Magnetic moments of RbNiVF6 (Imma)

The starting structure is that of RbCoCrF6 (Imma), with Co replaced by Ni, and Cr replaced by V.

VASP relaxed the atoms and the lattice in PBE+U, with PBE PAW potentials (F, V_pv, Ni_pv, Rb_sv), a 520 eV cutoff, Gaussian smearing of 0.05 eV, U = 3.25 eV on V d, U = 6.2 eV on Ni d and 4×4×4 k-points along the computed cell's own vectors. r2SCAN was run once at that geometry, with no U, from the same starting spins. The spins are collinear and spin–orbit coupling is left out, so no moment has an orbital part. An atom's moment is the part within a sphere round it, so the atoms' moments needn't add up to the cell's. In a test, such moments on V to Ni lay typically 0.2 to 0.4 μB from measured ordered moments. In a test, a search of spin orders like the one below ended with antiparallel spins for three in four known antiferromagnets, and with parallel ones for seven in eight ferromagnets.

Computing times, on virtual CPUs of a shared server
Method | k-points | Work | Runs | Total CPU time
PBE+U (VASP) | 4×4×4 | 1 cell of 18 atoms, relaxed | 6 | 6.5 h
r2SCAN (VASP) | 4×4×4 | 1 cell of 18 atoms, fixed geometry | 1 | 85 min
A total includes any relaxation, mostly from another method's geometry, and further runs for band edges, spin states, other properties or references, whose cells and meshes can differ.

The PBE+U formation energy is against the pure elements, each relaxed by the same method but with no U on V or Ni. It includes the fitted corrections of Wang et al. (2021) that the Materials Project uses: −0.462 eV for each F, −1.700 eV for each V and −2.541 eV for each Ni. In a test on known compounds, such values lay typically 0.05 eV per atom from measured enthalpies, and over 0.18 in one case of ten. It doesn't show whether the crystal is stable against other compounds.

Property | Method and value
Net spin moment of the 18-atom cell | PBE+U gives 0.00 μB, r2SCAN gives 0.00 μB
Formation energy | PBE+U gives −2.943 eV/atom
Volume | PBE+U gives 15.93 Å³ per atom

In PBE+U the state given has antiparallel spins that cancel, and a gap at the computed k-points. Its spins started with sizes of 3 μB on V and 3 μB on Ni. The crystal was first relaxed from a start with parallel spins, and two other patterns of signs were then tried at that geometry. The lower lay 8 meV per atom of Ni or V below the first state, so it was relaxed in its turn and is the one given. The first had parallel spins, with a net moment of 8.00 μB for this cell. So small a difference leaves the true order open. The relaxation kept the symmetry of the atoms and their starting spins. Any distortions of under 0.02 Å were then averaged out.

The crystal is orthorhombic (Imma). Its 18-atom cell in POSCAR format:
RbNiVF6
1.0
-3.6514 3.764 5.2169
3.6514 -3.764 5.2169
3.6514 3.764 -5.2169
F V Ni Rb
12 2 2 2
Direct
0.3182 0.5682 0.75
0.9241 0.1741 0.75
0.3259 0.1831 0.7569
0.9262 0.5689 0.7431
0.3259 0.5689 0.1428
0.9262 0.1831 0.3572
0.6818 0.4318 0.25
0.0759 0.8259 0.25
0.6741 0.8169 0.2431
0.0738 0.4311 0.2569
0.6741 0.4311 0.8572
0.0738 0.8169 0.6428
0 0.5 0.5
0.5 0.5 0
0 0.5 0
0 0 0.5
0.359 0.109 0.25
0.641 0.891 0.75

Spin moments in μB, in the same order of atoms:
PBE+U: 0.01 −0.05 −0.02 −0.02 −0.02 −0.02 0.01 −0.05 −0.02 −0.02 −0.02 −0.02 1.89 1.89 −1.84 −1.84 0.00 0.00
r2SCAN: 0.02 −0.07 −0.03 −0.03 −0.03 −0.03 0.02 −0.07 −0.03 −0.03 −0.03 −0.03 1.84 1.84 −1.76 −1.76 0.00 0.00